Relaxed structures: BAs

In BAs, a fraction x of the As atoms was replaced by N. Every composition used one cell of 8 atoms with 4 of these sites, and the atoms and the lattice relaxed.

BAs (F-43m), relaxed in LDA (CP2K):
{"group": "F-43m", "cell": {"a": 4.73}, "sites": [["As", "4a", 0, 0, 0], ["B", "4d", 0.25, 0.25, 0.75]]}

B4AsN3 (P-43m), relaxed in LDA (CP2K):
{"group": "P-43m", "cell": {"a": 3.91}, "sites": [["As", "1b", 0.5, 0.5, 0.5], ["B", "4e", 0.2261, 0.2261, 0.2261], ["N", "3d", 0, 0, 0.5]]}
